Relaxed structures: ScInZnSe3

Films of ScInZnSe3 with (110) faces were cut to different thicknesses. Each has the bulk's composition, and bare surfaces. Indices refer to the conventional cell of the ordered crystal (Cmcm). The in-plane lattice was held at the bulk's, and all atoms relaxed.

The (110) surface of ScInZnSe3 (Cmcm), 3.7 Å film, relaxed in HSE06:
12
Lattice="10.4559 0 0 0 7.5873 0 0 0 16.4707" pbc="T T F"
Se 5.638 6.442 6.976
Se 10.046 6.442 6.976
Zn 7.842 7.172 7.024
In 2.614 5.166 7.37
Se 2.614 0.383 8.244
Sc 0 1.066 8.235
Sc 5.228 1.066 8.235
Se 7.842 1.75 8.227
In 7.842 4.554 9.101
Zn 2.614 2.548 9.446
Se 0.41 3.279 9.494
Se 4.818 3.279 9.494

The (110) surface of ScInZnSe3 (Cmcm), 3.7 Å film, relaxed in PBEsol:
12
Lattice="10.2193 0 0 0 7.3283 0 0 0 16.4707" pbc="T T F"
Zn 7.664 7.048 6.987
Se 5.553 6.101 7.06
Se 9.776 6.101 7.06
In 2.555 4.746 7.474
Se 7.664 1.848 8.119
Sc 0 1.03 8.235
Sc 5.11 1.03 8.235
Se 2.555 0.212 8.352
In 7.664 4.642 8.997
Se 0.443 3.288 9.411
Se 4.666 3.288 9.411
Zn 2.555 2.341 9.484

The (110) surface of ScInZnSe3 (Cmcm), 3.7 Å film, relaxed in r2SCAN:
12
Lattice="10.4353 0 0 0 7.5174 0 0 0 16.4707" pbc="T T F"
Zn 7.826 7.182 7.042
Se 5.682 6.318 7.055
Se 9.971 6.318 7.055
In 2.609 4.989 7.403
Se 7.826 1.836 8.141
Sc 0 1.057 8.235
Sc 5.218 1.057 8.235
Se 2.609 0.277 8.33
In 7.826 4.642 9.068
Zn 2.609 2.449 9.429
Se 0.465 3.313 9.415
Se 4.753 3.313 9.415

The (110) surface of ScInZnSe3 (Cmcm), 7.5 Å film, relaxed in HSE06:
24
Lattice="10.4559 0 0 0 7.5873 0 0 0 20.2174" pbc="T T F"
Se 5.659 6.401 6.823
Se 10.024 6.401 6.823
Zn 7.842 7.193 6.806
In 2.614 5.15 7.195
Se 7.842 1.834 7.962
Se 2.614 0.332 8.217
Sc 5.265 0.787 8.436
Sc 10.419 0.787 8.436
In 7.842 4.812 9.029
Se 0.521 3.321 9.39
Se 4.707 3.321 9.39
Zn 2.614 2.164 9.888
Zn 7.842 1.036 10.329
Se 5.749 7.466 10.827
Se 9.934 7.466 10.827
In 2.614 5.975 11.188
Sc 0.037 2.412 11.782
Sc 5.191 2.412 11.782
Se 7.842 2.867 12.001
Se 2.614 1.366 12.255
In 7.842 5.637 13.023
Zn 2.614 3.593 13.411
Se 0.431 4.386 13.395
Se 4.797 4.386 13.395

The (110) surface of ScInZnSe3 (Cmcm), 7.5 Å film, relaxed in PBEsol:
24
Lattice="10.2193 0 0 0 7.3283 0 0 0 20.2174" pbc="T T F"
Zn 7.664 6.989 6.915
Se 5.565 6.028 6.966
Se 9.764 6.028 6.966
In 2.555 4.867 7.497
Se 7.664 1.896 7.95
Se 2.555 0.409 8.1
Sc 5.16 0.786 8.424
Sc 10.169 0.786 8.424
In 7.664 4.795 9.11
Se 0.509 3.286 9.455
Se 4.6 3.286 9.455
Zn 2.555 2.03 9.928
Zn 7.664 1.061 10.289
Se 5.619 7.133 10.762
Se 9.71 7.133 10.762
In 2.555 5.623 11.107
Sc 0.05 2.305 11.793
Sc 5.06 2.305 11.793
Se 7.664 2.681 12.117
Se 2.555 1.195 12.267
In 7.664 5.551 12.721
Zn 2.555 3.43 13.302
Se 0.456 4.39 13.252
Se 4.654 4.39 13.252

The (110) surface of ScInZnSe3 (Cmcm), 7.5 Å film, relaxed in r2SCAN:
24
Lattice="10.4353 0 0 0 7.5174 0 0 0 20.2174" pbc="T T F"
Se 5.688 6.286 6.864
Se 9.965 6.286 6.864
Zn 7.826 7.162 6.854
In 2.609 5.063 7.322
Se 7.826 1.864 7.96
Se 2.609 0.362 8.17
Sc 5.258 0.787 8.424
Sc 10.395 0.787 8.424
In 7.826 4.839 9.003
Se 0.541 3.315 9.422
Se 4.677 3.315 9.422
Zn 2.609 2.117 9.899
Zn 7.826 1.053 10.318
Se 5.759 7.372 10.796
Se 9.894 7.372 10.796
In 2.609 5.848 11.215
Sc 0.041 2.383 11.793
Sc 5.177 2.383 11.793
Se 7.826 2.808 12.048
Se 2.609 1.306 12.258
In 7.826 5.624 12.896
Zn 2.609 3.526 13.363
Se 0.471 4.401 13.354
Se 4.747 4.401 13.354

The (110) surface of ScInZnSe3 (Cmcm), 11.2 Å film, relaxed in HSE06:
36
Lattice="10.4559 0 0 0 7.5873 0 0 0 23.9641" pbc="T T F"
Se 5.636 6.485 6.715
Se 10.048 6.485 6.715
Zn 7.842 7.219 6.715
In 2.614 5.18 7.093
Se 7.842 1.849 7.923
Se 2.614 0.31 8.228
Sc 5.261 0.829 8.408
Sc 10.423 0.829 8.408
In 7.842 4.861 8.906
Se 0.484 3.257 9.527
Se 4.744 3.257 9.527
Zn 2.614 2.185 9.889
Zn 7.842 1.017 10.263
Se 5.79 7.36 10.721
Se 9.894 7.36 10.721
In 2.614 5.881 10.899
Se 7.842 3.023 11.743
Sc 0 2.133 11.982
Sc 5.228 2.133 11.982
Se 2.614 1.242 12.221
In 7.842 5.972 13.065
Se 0.562 4.493 13.243
Se 4.666 4.493 13.243
Zn 2.614 3.249 13.701
Zn 7.842 2.081 14.075
Se 5.712 1.009 14.437
Se 9.972 1.009 14.437
In 2.614 6.992 15.058
Sc 0.033 3.437 15.556
Sc 5.195 3.437 15.556
Se 7.842 3.956 15.736
Se 2.614 2.417 16.041
In 7.842 6.673 16.871
Zn 2.614 4.634 17.249
Se 0.408 5.368 17.249
Se 4.82 5.368 17.249

The (110) surface of ScInZnSe3 (Cmcm), 11.2 Å film, relaxed in PBEsol:
36
Lattice="10.2193 0 0 0 7.3283 0 0 0 23.9641" pbc="T T F"
Se 5.51 6.096 6.868
Se 9.819 6.096 6.868
Zn 7.664 6.936 6.866
In 2.555 4.767 7.437
Se 7.664 1.846 7.941
Se 2.555 0.292 8.219
Sc 5.152 0.784 8.442
Sc 10.176 0.784 8.442
In 7.664 4.773 9.005
Se 0.483 3.228 9.568
Se 4.627 3.228 9.568
Zn 2.555 2.045 9.946
Zn 7.664 1.018 10.269
Se 5.671 7.037 10.739
Se 9.658 7.037 10.739
In 2.555 5.567 10.924
Se 7.664 3.007 11.725
Sc 0 2.06 11.982
Sc 5.11 2.06 11.982
Se 2.555 1.113 12.239
In 7.664 5.882 13.04
Se 0.561 4.412 13.225
Se 4.549 4.412 13.225
Zn 2.555 3.103 13.695
Zn 7.664 2.076 14.018
Se 5.592 0.893 14.396
Se 9.737 0.893 14.396
In 2.555 6.676 14.959
Sc 0.043 3.337 15.522
Sc 5.067 3.337 15.522
Se 7.664 3.828 15.745
Se 2.555 2.274 16.023
In 7.664 6.682 16.528
Zn 2.555 4.512 17.099
Se 0.4 5.352 17.096
Se 4.709 5.352 17.096

The (110) surface of ScInZnSe3 (Cmcm), 11.2 Å film, relaxed in r2SCAN:
36
Lattice="10.4353 0 0 0 7.5174 0 0 0 23.9641" pbc="T T F"
Se 5.642 6.363 6.746
Se 10.011 6.363 6.746
Zn 7.826 7.123 6.784
In 2.609 5.047 7.213
Se 7.826 1.84 7.922
Se 2.609 0.29 8.234
Sc 5.252 0.808 8.403
Sc 10.401 0.808 8.403
In 7.826 4.817 8.91
Se 0.506 3.25 9.531
Se 4.711 3.25 9.531
Zn 2.609 2.141 9.899
Zn 7.826 1.017 10.257
Se 5.797 7.272 10.716
Se 9.856 7.272 10.716
In 2.609 5.784 10.944
Se 7.826 3.009 11.74
Sc 0 2.113 11.982
Sc 5.218 2.113 11.982
Se 2.609 1.217 12.224
In 7.826 5.96 13.02
Se 0.579 4.472 13.248
Se 4.638 4.472 13.248
Zn 2.609 3.209 13.707
Zn 7.826 2.085 14.065
Se 5.724 0.977 14.433
Se 9.929 0.977 14.433
In 2.609 6.927 15.054
Sc 0.034 3.419 15.561
Sc 5.183 3.419 15.561
Se 7.826 3.937 15.73
Se 2.609 2.387 16.042
In 7.826 6.697 16.751
Zn 2.609 4.621 17.18
Se 0.425 5.381 17.218
Se 4.793 5.381 17.218
